Crystal record: Tb3Ni2Tl2P4 (P-3m1)

The starting structure is that of Ca3Cu2Zn2P4 (P-3m1), with Ca replaced by Tb, Cu replaced by Ni, and Zn replaced by Tl.

Method
VASP relaxed the atoms and the lattice in PBE, with PBE PAW potentials (P, Ni_pv, Tb_3, Tl_d), a 520 eV cutoff, Gaussian smearing of 0.1 eV and 8×8×2 k-points along the computed cell's own vectors. The spins are collinear and spin–orbit coupling is left out, so no moment has an orbital part. An atom's moment is the part within a sphere round it, so the atoms' moments needn't add up to the cell's.

Computing times, on virtual CPUs of a shared Intel Xeon server
Method | k-points | Work | Runs | Total CPU time
PBE (VASP) | 8×8×2 | 1 cell of 11 atoms, relaxed | 7 | 7 h
A total includes any relaxation, mostly from another method's geometry, and further runs for band edges, spin states, other properties or references, whose cells and meshes can differ.

The atoms moved far, or the cell changed much in shape, as it relaxed. So its bonds may not be those of the starting structure. The 4f electrons of Tb are frozen in the core, as in Tb³⁺, so no computed moment includes theirs. By Hund's rules the free ion has 9 μB, from spin and orbit together, and a crystal's field can lower that. The PBE formation energy is against the pure elements, each relaxed by the same method, and has no fitted corrections. In a test on known compounds, such values lay typically 0.05 eV per atom from measured enthalpies, and over 0.18 in one case of ten. It doesn't show whether the crystal is stable against other compounds.

Results
Net spin moment of the 11-atom cell, without the 4f electrons of Tb: PBE gives 0.00 μB
Formation energy: PBE gives −0.915 eV/atom
Volume: PBE gives 21.77 Å³ per atom

In PBE the state given has no atom with a moment of 0.1 μB or more, and no gap or one of under 0.1 eV. Its spins started with sizes of 1.5 μB on Ni. The crystal was first relaxed from a start with parallel spins, and two other patterns of signs were then tried at that geometry. Both ended with much the same moments as the first. An order that wasn't tried may lie lower. The relaxation kept the symmetry of the atoms and their starting spins. Any distortions of under 0.02 Å were then averaged out.

Structure
The crystal is trigonal (P-3m1). Its 11-atom cell in POSCAR format:
Tb3Ni2Tl2P4
1.0
3.9809 0 0
-1.9905 3.4476 0
0 0 17.448
P Ni Tb Tl
4 2 3 2
Direct
0.6667 0.3333 0.8918
0.3333 0.6667 0.1082
0.6667 0.3333 0.3089
0.3333 0.6667 0.6911
0.6667 0.3333 0.112
0.3333 0.6667 0.888
0 0 0.223
0 0 0
0 0 0.777
0.6667 0.3333 0.5892
0.3333 0.6667 0.4108

Spin moments in μB, without the 4f electrons of Tb, in the same order of atoms:
PBE: 0.00 0.00 0.00 0.00 0.00 0.00 0.00 0.00 0.00 0.00 0.00